Relaxed structures: Sn3S2I2

In Sn3S2I2, every S atom was replaced by O, Se or Te. Each began in the structure of Sn3S2I2, and the atoms and the lattice relaxed within its symmetry.

Sn3S2I2 (C2/m), relaxed in r2SCAN+rVV10 (our DFT code):
{"group": "C2/m", "cell": {"a": 13.328, "b": 4.189, "c": 8.398, "beta": 99.39}, "sites": [["I", "4i", 0.1129, 0, 0.3562], ["S", "4i", 0.1378, 0.5, 0.9361], ["Sn", "2a", 0, 0, 0], ["Sn", "4i", 0.2371, 0, 0.7884]]}

Sn3S2I2 (C2/m), relaxed in rVV10 (our DFT code):
{"group": "C2/m", "cell": {"a": 13.776, "b": 4.229, "c": 8.191, "beta": 98.57}, "sites": [["I", "4i", 0.1108, 0, 0.3709], ["S", "4i", 0.1358, 0.5, 0.9258], ["Sn", "2a", 0, 0, 0], ["Sn", "4i", 0.2405, 0, 0.7835]]}

Sn3S2I2 (C2/m), relaxed in optB88-vdW (CP2K):
{"group": "C2/m", "cell": {"a": 13.81, "b": 4.259, "c": 8.389, "beta": 98.84}, "sites": [["I", "4i", 0.1109, 0, 0.3642], ["S", "4i", 0.1374, 0.5, 0.932], ["Sn", "2a", 0, 0, 0], ["Sn", "4i", 0.2404, 0, 0.7859]]}

Sn3O2I2 (C2/m), unstable to distortion according to a learned potential, relaxed in rVV10 (our DFT code):
{"group": "C2/m", "cell": {"a": 11.874, "b": 3.847, "c": 8.583, "beta": 98.52}, "sites": [["I", "4i", 0.1146, 0, 0.3595], ["O", "4i", 0.1499, 0.5, 0.975], ["Sn", "2a", 0, 0, 0], ["Sn", "4i", 0.2225, 0, 0.8179]]}

Sn3Se2I2 (C2/m), relaxed in rVV10 (our DFT code):
{"group": "C2/m", "cell": {"a": 14.365, "b": 4.353, "c": 7.961, "beta": 98.17}, "sites": [["I", "4i", 0.1116, 0, 0.3785], ["Se", "4i", 0.131, 0.5, 0.9023], ["Sn", "2a", 0, 0, 0], ["Sn", "4i", 0.2479, 0, 0.7776]]}

Sn3Te2I2 (C2/m), relaxed in rVV10 (our DFT code):
{"group": "C2/m", "cell": {"a": 15.049, "b": 4.56, "c": 7.839, "beta": 98.32}, "sites": [["I", "4i", 0.1126, 0, 0.3795], ["Sn", "2a", 0, 0, 0], ["Sn", "4i", 0.2426, 0.5, 0.2275], ["Te", "4i", 0.1268, 0.5, 0.8726]]}

Sn3Se2I2 (C2/m), held on the lattice of Sn3S2I2, relaxed in r2SCAN+rVV10 (our DFT code):
{"group": "C2/m", "cell": {"a": 13.327, "b": 4.189, "c": 8.402, "beta": 99.44}, "sites": [["I", "4i", 0.1066, 0, 0.3606], ["Se", "4i", 0.1357, 0.5, 0.9222], ["Sn", "2a", 0, 0, 0], ["Sn", "4i", 0.242, 0, 0.7757]]}

Sn3Se2I2 (C2/m), held on the lattice of Sn3S2I2, relaxed in rVV10 (our DFT code):
{"group": "C2/m", "cell": {"a": 13.775, "b": 4.229, "c": 8.191, "beta": 98.57}, "sites": [["I", "4i", 0.1066, 0, 0.3765], ["Se", "4i", 0.1327, 0.5, 0.9089], ["Sn", "2a", 0, 0, 0], ["Sn", "4i", 0.2459, 0, 0.7718]]}
